TiRh2CuAl8 (Cmmm)

The starting structure is that of Al2Cu (I4/mcm), with 1/2 of the Cu replaced by Rh and 1/4 of the Cu replaced by Ti in one ordered arrangement.

Method
We optimised the atoms and lattice with plane-wave PBE in GPAW, keeping the symmetry. For comparison we relaxed it with the machine-learned potential PET-OMAD-S.

Computing times, on virtual CPUs of a shared server
Method | k-points | One run
PBE (GPAW) | 7×7×4 | 2.2 min on 4 CPUs
PET-OMAD-S | n/a | under 1 s on 1 CPU
One run is the wall time to compute the 12-atom cell from scratch, at fixed geometry with those k-points, plus any analysis of its bands, orbitals and charges, which differs between methods.

The density of states is a broadened average over interpolated bands, and can be 20% or more from the value at the Fermi level itself. The k-mesh alone can make changes of about 3% in the density of states, so its trend here is hardly resolved.

Structure
The crystal is orthorhombic (Cmmm). Its primitive cell in JSON:
{"lattice_angstrom": [[0.0, -4.4369, -2.7309], [0.0, 4.4369, -2.7309], [8.8162, 0.0, 0.0]], "species": ["Al", "Al", "Al", "Al", "Al", "Al", "Al", "Al", "Ti", "Cu", "Rh", "Rh"], "fractional": [[0.75, 0.75, 0.7527], [0.0, 0.5, 0.5], [0.0, 0.5, 0.0], [0.25, 0.25, 0.7527], [0.25, 0.25, 0.2473], [0.5, 0.0, 0.0], [0.5, 0.0, 0.5], [0.75, 0.75, 0.2473], [0.0, 0.0, 0.5], [0.0, 0.0, 0.0], [0.5, 0.5, 0.0], [0.5, 0.5, 0.5]]}

Properties
Property | PBE | PET-OMAD-S
Formation energy (eV/atom) | −0.347 | −0.326
Volume per atom (Å³) | 17.80 | 17.18
Bulk modulus (GPa) | n/a | 107
Density of states within 0.4 eV of E_F (states/eV per atom) | 0.39 | n/a

It has no band gap in PBE, and the states at the Fermi level are mainly Rh d and Ti d.

Stability
At 0 K, PET-OMAD-S finds it unstable, with imaginary vibration at the zone centre (down to 35i cm⁻¹).